Relaxed structures: ZrSiS

In ZrSiS at 6 GPa, every Zr atom was replaced by Sn or Hf. Each began in the structure of ZrSiS, and the atoms and the lattice relaxed at 6 GPa within its symmetry.

ZrSiS (P4/nmm), at 6 GPa, relaxed in PBEsol (our DFT code):
{"group": "P4/nmm", "origin": 2, "cell": {"a": 3.478, "c": 7.899}, "sites": [["S", "2c", 0.25, 0.25, 0.3808], ["Si", "2a", 0.25, 0.75, 0], ["Zr", "2c", 0.25, 0.25, 0.728]]}

ZrSiS (P4/nmm), at 6 GPa, relaxed in LDA (Quantum ESPRESSO):
{"group": "P4/nmm", "origin": 2, "cell": {"a": 3.458, "c": 7.846}, "sites": [["S", "2c", 0.25, 0.25, 0.3806], ["Si", "2a", 0.25, 0.75, 0], ["Zr", "2c", 0.25, 0.25, 0.7279]]}

SnSiS (P4/nmm), at 6 GPa, relaxed in PBEsol (our DFT code):
{"group": "P4/nmm", "origin": 2, "cell": {"a": 3.461, "c": 9.173}, "sites": [["S", "2c", 0.25, 0.25, 0.3813], ["Si", "2a", 0.25, 0.75, 0], ["Sn", "2c", 0.25, 0.25, 0.7334]]}

HfSiS (P4/nmm), at 6 GPa, relaxed in PBEsol (our DFT code):
{"group": "P4/nmm", "origin": 2, "cell": {"a": 3.458, "c": 7.819}, "sites": [["Hf", "2c", 0.25, 0.25, 0.7291], ["S", "2c", 0.25, 0.25, 0.3823], ["Si", "2a", 0.25, 0.75, 0]]}

HfSiS (P4/nmm), at 6 GPa, relaxed in LDA (Quantum ESPRESSO):
{"group": "P4/nmm", "origin": 2, "cell": {"a": 3.431, "c": 7.742}, "sites": [["Hf", "2c", 0.25, 0.25, 0.7286], ["S", "2c", 0.25, 0.25, 0.3819], ["Si", "2a", 0.25, 0.75, 0]]}
